Relaxed structures: LiO8

Biaxial strain was applied to LiO8 in the (001) plane. Positive strain is tensile. The atoms and the rest of the lattice relaxed, so that the only stress is the imposed one.

LiO8 (C2), relaxed in r2SCAN (doubtful):
{"group": "C2", "cell": {"a": 7.728, "b": 6.009, "c": 4.966, "beta": 127.61}, "sites": [["Li", "2a", 0, 0.0039, 0], ["O", "4c", 0.0578, 0.5158, 0.6532], ["O", "4c", 0.0652, 0.9809, 0.6565], ["O", "4c", 0.1438, 0.2712, 0.3474], ["O", "4c", 0.2366, 0.7634, 0.3397]]}

LiO8 (C2), relaxed in PBEsol:
{"group": "C2", "cell": {"a": 7.643, "b": 6.068, "c": 4.997, "beta": 127.08}, "sites": [["Li", "2a", 0, 0.0041, 0], ["O", "4c", 0.0574, 0.5123, 0.6518], ["O", "4c", 0.0653, 0.9849, 0.6547], ["O", "4c", 0.1436, 0.2711, 0.3482], ["O", "4c", 0.2374, 0.7629, 0.3427]]}

LiO8 (C2), -0.8% biaxial strain in the (001) plane, relaxed in r2SCAN (doubtful):
{"group": "C2", "cell": {"a": 7.661, "b": 5.964, "c": 4.976, "beta": 127.6}, "sites": [["Li", "2a", 0, 0.0038, 0], ["O", "4c", 0.0584, 0.5185, 0.653], ["O", "4c", 0.0657, 0.9793, 0.656], ["O", "4c", 0.1438, 0.2709, 0.347], ["O", "4c", 0.2353, 0.7627, 0.3408]]}

LiO8 (C2), -0.8% biaxial strain in the (001) plane, relaxed in PBEsol:
{"group": "C2", "cell": {"a": 7.582, "b": 6.019, "c": 4.998, "beta": 126.94}, "sites": [["Li", "2a", 0, 0.004, 0], ["O", "4c", 0.0576, 0.5151, 0.6515], ["O", "4c", 0.0655, 0.9828, 0.6543], ["O", "4c", 0.1443, 0.2711, 0.3482], ["O", "4c", 0.2364, 0.7624, 0.3435]]}

LiO8 (C2), -1.6% biaxial strain in the (001) plane, relaxed in r2SCAN (doubtful):
{"group": "C2", "cell": {"a": 7.6, "b": 5.916, "c": 4.978, "beta": 127.49}, "sites": [["Li", "2a", 0, 0.0037, 0], ["O", "4c", 0.0586, 0.5207, 0.6527], ["O", "4c", 0.0659, 0.9779, 0.6555], ["O", "4c", 0.1444, 0.2707, 0.347], ["O", "4c", 0.2341, 0.7621, 0.3415]]}

LiO8 (C2), -1.6% biaxial strain in the (001) plane, relaxed in PBEsol:
{"group": "C2", "cell": {"a": 7.521, "b": 5.971, "c": 5.0, "beta": 126.82}, "sites": [["Li", "2a", 0, 0.004, 0], ["O", "4c", 0.0578, 0.5175, 0.6512], ["O", "4c", 0.0656, 0.9807, 0.6538], ["O", "4c", 0.1451, 0.2711, 0.3483], ["O", "4c", 0.235, 0.762, 0.3441]]}

LiO8 (C2), -2.4% biaxial strain in the (001) plane, relaxed in r2SCAN (doubtful):
{"group": "C2", "cell": {"a": 7.538, "b": 5.867, "c": 4.98, "beta": 127.41}, "sites": [["Li", "2a", 0, 0.0037, 0], ["O", "4c", 0.0588, 0.5231, 0.6524], ["O", "4c", 0.0663, 0.9764, 0.6552], ["O", "4c", 0.1449, 0.2704, 0.3471], ["O", "4c", 0.2329, 0.7615, 0.3419]]}

LiO8 (C2), -2.4% biaxial strain in the (001) plane, relaxed in PBEsol:
{"group": "C2", "cell": {"a": 7.46, "b": 5.922, "c": 5.001, "beta": 126.69}, "sites": [["Li", "2a", 0, 0.004, 0], ["O", "4c", 0.0579, 0.52, 0.6508], ["O", "4c", 0.0657, 0.9788, 0.6534], ["O", "4c", 0.1459, 0.271, 0.3486], ["O", "4c", 0.2339, 0.7615, 0.3444]]}

LiO8 (C2), -2.4% biaxial strain in the (001) plane, other dimensions held, relaxed in r2SCAN (doubtful):
{"group": "C2", "cell": {"a": 7.538, "b": 5.867, "c": 4.924, "beta": 126.97}, "sites": [["Li", "2a", 0, 0.0036, 0], ["O", "4c", 0.0579, 0.5224, 0.6532], ["O", "4c", 0.0656, 0.9761, 0.6561], ["O", "4c", 0.1462, 0.2709, 0.3465], ["O", "4c", 0.2337, 0.7621, 0.3409]]}

LiO8 (C2), -2.4% biaxial strain in the (001) plane, other dimensions held, relaxed in PBEsol:
{"group": "C2", "cell": {"a": 7.46, "b": 5.922, "c": 4.954, "beta": 126.41}, "sites": [["Li", "2a", 0, 0.0037, 0], ["O", "4c", 0.0573, 0.52, 0.6517], ["O", "4c", 0.0655, 0.9786, 0.6544], ["O", "4c", 0.1461, 0.271, 0.3476], ["O", "4c", 0.2349, 0.7618, 0.3436]]}
